Computed properties of SnCdSTe (Pmn21)

This crystal was built from SnZnSTe (Pmn21; itself made from InS by substitution) by replacing Zn by Cd.

We optimised the atoms and lattice with plane-wave rev-vdW-DF2 in VASP, keeping the symmetry.

Computing times, on virtual CPUs of a shared server
Method | k-points | One run
rev-vdW-DF2 (VASP) | 10×4×8 | 2.7 min on 4 CPUs
One run is the wall time to compute the 8-atom cell from scratch, at fixed geometry with those k-points, plus any analysis of its bands, orbitals and charges, which differs between methods.

A machine-learned potential finds that this structure, once disturbed, distorts and gains at least 108 meV per atom. The density of states is a broadened average over interpolated bands, and can be 20% or more from the value at the Fermi level itself. The formation energy's elemental references include the S8 molecule.

data_SnCdSTe
_symmetry_space_group_name_H-M 'Pmn21'
_symmetry_Int_Tables_number 31
_cell_length_a 4.28
_cell_length_b 11.885
_cell_length_c 4.832
_cell_angle_alpha 90
_cell_angle_beta 90
_cell_angle_gamma 90
loop_
_atom_site_label
_atom_site_fract_x
_atom_site_fract_y
_atom_site_fract_z
S1 0 0.3779 0.6682
Cd1 0 0.5531 0.9569
Sn1 0 0.8808 0.1647
Te1 0 0.1272 0.2102

Formation energy (eV/atom): rev-vdW-DF2 gives −0.322
Volume per atom (Å³): rev-vdW-DF2 gives 30.73
Density of states at E_F (states/eV per atom): rev-vdW-DF2 gives 0.07

It has no band gap in rev-vdW-DF2.